Relaxed structures: CdZnS2

Hydrostatic pressure was applied to CdZnS2. The atoms and the lattice relaxed at each pressure.

CdZnS2 (P-4m2), relaxed in PBE+D3 (CP2K):
{"group": "P-4m2", "cell": {"a": 3.96, "c": 5.715}, "sites": [["Cd", "1a", 0, 0, 0], ["S", "2g", 0, 0.5, 0.7231], ["Zn", "1c", 0.5, 0.5, 0.5]]}

CdZnS2 (P-4m2), at 1.5 GPa, relaxed in PBEsol (VASP):
{"group": "P-4m2", "cell": {"a": 3.903, "c": 5.626}, "sites": [["Cd", "1a", 0, 0, 0], ["S", "2g", 0, 0.5, 0.7239], ["Zn", "1c", 0.5, 0.5, 0.5]]}

CdZnS2 (P-4m2), at 1.5 GPa, relaxed in PBE+D3 (CP2K):
{"group": "P-4m2", "cell": {"a": 3.929, "c": 5.682}, "sites": [["Cd", "1a", 0, 0, 0], ["S", "2g", 0, 0.5, 0.723], ["Zn", "1c", 0.5, 0.5, 0.5]]}

CdZnS2 (P-4m2), at 3 GPa, relaxed in PBEsol (VASP):
{"group": "P-4m2", "cell": {"a": 3.875, "c": 5.599}, "sites": [["Cd", "1a", 0, 0, 0], ["S", "2g", 0, 0.5, 0.7237], ["Zn", "1c", 0.5, 0.5, 0.5]]}

CdZnS2 (P-4m2), at 3 GPa, relaxed in PBE+D3 (CP2K):
{"group": "P-4m2", "cell": {"a": 3.902, "c": 5.653}, "sites": [["Cd", "1a", 0, 0, 0], ["S", "2g", 0, 0.5, 0.7229], ["Zn", "1c", 0.5, 0.5, 0.5]]}

CdZnS2 (P-4m2), at 4.5 GPa, relaxed in PBEsol (VASP):
{"group": "P-4m2", "cell": {"a": 3.85, "c": 5.575}, "sites": [["Cd", "1a", 0, 0, 0], ["S", "2g", 0, 0.5, 0.7236], ["Zn", "1c", 0.5, 0.5, 0.5]]}

CdZnS2 (P-4m2), at 4.5 GPa, relaxed in PBE (our DFT code):
{"group": "P-4m2", "cell": {"a": 3.905, "c": 5.642}, "sites": [["Cd", "1a", 0, 0, 0], ["S", "2g", 0, 0.5, 0.7242], ["Zn", "1c", 0.5, 0.5, 0.5]]}

CdZnS2 (P-4m2), at 4.5 GPa, relaxed in r2SCAN (our DFT code):
{"group": "P-4m2", "cell": {"a": 3.872, "c": 5.618}, "sites": [["Cd", "1a", 0, 0, 0], ["S", "2g", 0, 0.5, 0.7235], ["Zn", "1c", 0.5, 0.5, 0.5]]}

CdZnS2 (P-4m2), at 4.5 GPa, relaxed in PBE+D3 (CP2K):
{"group": "P-4m2", "cell": {"a": 3.876, "c": 5.629}, "sites": [["Cd", "1a", 0, 0, 0], ["S", "2g", 0, 0.5, 0.7228], ["Zn", "1c", 0.5, 0.5, 0.5]]}
